Relaxed structures: Cr15Co

A second Co atom was put on Cr sites at different distances from the first, in Co-doped Cr. All runs used one cell of 16 atoms, in which the atoms and the lattice relaxed.

Cr15Co (Pm-3m), spin-polarized, relaxed in r2SCAN (doubtful):
{"group": "Pm-3m", "cell": {"a": 5.896}, "sites": [["Co", "1a", 0, 0, 0], ["Cr", "1b", 0.5, 0.5, 0.5], ["Cr", "3c", 0, 0.5, 0.5], ["Cr", "3d", 0, 0, 0.5], ["Cr", "8g", 0.2488, 0.2488, 0.2488]]}

Cr15Co (Pm-3m), spin-polarized, relaxed in PBEsol (doubtful):
{"group": "Pm-3m", "cell": {"a": 5.631}, "sites": [["Co", "1a", 0, 0, 0], ["Cr", "1b", 0.5, 0.5, 0.5], ["Cr", "3c", 0, 0.5, 0.5], ["Cr", "3d", 0, 0, 0.5], ["Cr", "8g", 0.2516, 0.2516, 0.2516]]}

Cr7Co (P4/mmm), middle pair, spin-polarized, relaxed in r2SCAN (doubtful):
{"group": "P4/mmm", "cell": {"a": 4.142, "c": 5.867}, "sites": [["Co", "1a", 0, 0, 0], ["Cr", "1b", 0, 0, 0.5], ["Cr", "1c", 0.5, 0.5, 0], ["Cr", "1d", 0.5, 0.5, 0.5], ["Cr", "4i", 0, 0.5, 0.2487]]}

Cr7Co (P4/mmm), middle pair, spin-polarized, relaxed in PBEsol (doubtful):
{"group": "P4/mmm", "cell": {"a": 3.978, "c": 5.636}, "sites": [["Co", "1a", 0, 0, 0], ["Cr", "1b", 0, 0, 0.5], ["Cr", "1c", 0.5, 0.5, 0], ["Cr", "1d", 0.5, 0.5, 0.5], ["Cr", "4i", 0, 0.5, 0.2542]]}

Cr7Co (Im-3m), far pair, spin-polarized, relaxed in r2SCAN (doubtful):
{"group": "Im-3m", "cell": {"a": 5.849}, "sites": [["Co", "2a", 0, 0, 0], ["Cr", "6b", 0, 0, 0.5], ["Cr", "8c", 0.25, 0.25, 0.25]]}

Cr7Co (Im-3m), far pair, spin-polarized, relaxed in PBEsol (doubtful):
{"group": "Im-3m", "cell": {"a": 5.633}, "sites": [["Co", "2a", 0, 0, 0], ["Cr", "6b", 0, 0, 0.5], ["Cr", "8c", 0.25, 0.25, 0.25]]}
